Relaxed structures: La2IrPd

Films of La2IrPd with (010) faces were cut to different thicknesses. Each has the bulk's composition, and bare surfaces. Indices refer to the conventional cell of the ordered crystal (Amm2). The in-plane lattice was held at the bulk's, and all atoms relaxed.

La2IrPd (Amm2), relaxed in PBEsol (VASP):
{"group": "Amm2", "cell": {"a": 4.419, "b": 3.927, "c": 10.885}, "sites": [["Ir", "2a", 0, 0, 0.7278], ["La", "2a", 0, 0, 0.9988], ["La", "2b", 0.5, 0, 0.2725], ["Pd", "2b", 0.5, 0, 0.5514]]}

The (010) surface of La2IrPd (Amm2), 3.9 Å film, relaxed in r2SCAN (VASP):
8
Lattice="11.0865 0 0 0 4.4433 0 0 0 14.9634" pbc="T T F"
La 2.155 2.222 6.035
La 6.083 0 6.408
Pd 10.348 2.222 7.205
Ir 3.027 0 7.441
Ir 8.57 0 7.522
Pd 4.805 2.222 7.758
La 0.539 0 8.555
La 7.699 2.222 8.929

The (010) surface of La2IrPd (Amm2), 3.9 Å film, relaxed in PBEsol (VASP):
8
Lattice="10.885 0 0 0 4.4188 0 0 0 14.9634" pbc="T T F"
La 2.101 2.209 6.07
La 5.961 0 6.397
Pd 10.158 2.209 7.213
Ir 3.001 0 7.459
Ir 8.443 0 7.504
Pd 4.715 2.209 7.751
La 0.519 0 8.566
La 7.543 2.209 8.893

The (010) surface of La2IrPd (Amm2), 5.9 Å film, relaxed in r2SCAN (VASP):
12
Lattice="11.0865 0 0 0 4.4433 0 0 0 16.9268" pbc="T T F"
La 6.014 0 6.38
Ir 8.481 0 6.491
Pd 10.303 2.222 6.476
La 2.474 2.222 6.677
Ir 2.909 0 8.463
La 10.933 0 8.463
Pd 5.002 2.222 8.463
La 8.083 2.222 8.463
La 2.474 2.222 10.25
Ir 8.481 0 10.436
La 6.014 0 10.547
Pd 10.303 2.222 10.45

The (010) surface of La2IrPd (Amm2), 5.9 Å film, relaxed in PBEsol (VASP):
12
Lattice="10.885 0 0 0 4.4188 0 0 0 16.9268" pbc="T T F"
La 5.864 0 6.449
Ir 8.359 0 6.543
Pd 10.144 2.209 6.511
La 2.394 2.209 6.685
Ir 2.883 0 8.463
La 10.742 0 8.463
Pd 4.903 2.209 8.463
La 7.938 2.209 8.463
La 2.394 2.209 10.241
Ir 8.359 0 10.383
Pd 10.144 2.209 10.416
La 5.864 0 10.477

The (010) surface of La2IrPd (Amm2), 7.9 Å film, relaxed in r2SCAN (VASP):
16
Lattice="11.0865 0 0 0 4.4433 0 0 0 18.8902" pbc="T T F"
La 2.307 2.222 6.345
La 6.015 0 6.389
Pd 10.33 2.222 6.675
Ir 8.536 0 6.928
Ir 2.999 0 7.937
Pd 4.954 2.222 8.11
La 0.016 0 8.48
La 8.07 2.222 8.716
La 2.527 2.222 10.174
La 5.559 0 10.411
Pd 10.497 2.222 10.78
Ir 8.542 0 10.953
Ir 2.992 0 11.962
Pd 4.786 2.222 12.215
La 0.472 0 12.501
La 7.85 2.222 12.546

The (010) surface of La2IrPd (Amm2), 7.9 Å film, relaxed in PBEsol (VASP):
16
Lattice="10.885 0 0 0 4.4188 0 0 0 18.8902" pbc="T T F"
La 5.875 0 6.429
La 2.241 2.209 6.387
Pd 10.148 2.209 6.749
Ir 8.415 0 6.991
Ir 2.978 0 7.972
Pd 4.857 2.209 8.113
La 0.02 0 8.549
La 7.906 2.209 8.74
La 2.463 2.209 10.15
La 5.463 0 10.341
Pd 10.299 2.209 10.777
Ir 8.42 0 10.918
Ir 2.973 0 11.9
Pd 4.706 2.209 12.142
La 0.433 0 12.461
La 7.684 2.209 12.504
